Relaxed structures: In

Films of In with (001) faces were cut to different thicknesses. Each has the bulk's composition, and bare surfaces. The in-plane lattice was held at the bulk's, and all atoms relaxed.

The (001) surface of In (Fm-3m), 7.0 Å film, relaxed in PBEsol (GPAW):
3
Lattice="3.2938 0 0 0 3.2938 0 0 0 17.6834" pbc="T T F"
In 1.647 1.647 6.554
In 0 0 8.842
In 1.647 1.647 11.129

The (001) surface of In (Fm-3m), 11.7 Å film, relaxed in PBEsol (GPAW):
5
Lattice="3.2938 0 0 0 3.2938 0 0 0 22.3667" pbc="T T F"
In 1.647 1.647 6.515
In 0 0 8.845
In 1.647 1.647 11.183
In 0 0 13.522
In 1.647 1.647 15.851

The (001) surface of In (Fm-3m), 16.4 Å film, relaxed in PBEsol (GPAW):
7
Lattice="3.2938 0 0 0 3.2938 0 0 0 27.0501" pbc="T T F"
In 1.647 1.647 6.597
In 0 0 8.905
In 1.647 1.647 11.208
In 0 0 13.525
In 1.647 1.647 15.842
In 0 0 18.145
In 1.647 1.647 20.453

The (001) surface of In (Fm-3m), 21.1 Å film, relaxed in PBEsol (GPAW):
9
Lattice="3.2938 0 0 0 3.2938 0 0 0 31.7335" pbc="T T F"
In 1.647 1.647 6.597
In 0 0 8.917
In 1.647 1.647 11.187
In 0 0 13.558
In 1.647 1.647 15.867
In 0 0 18.175
In 1.647 1.647 20.546
In 0 0 22.817
In 1.647 1.647 25.137
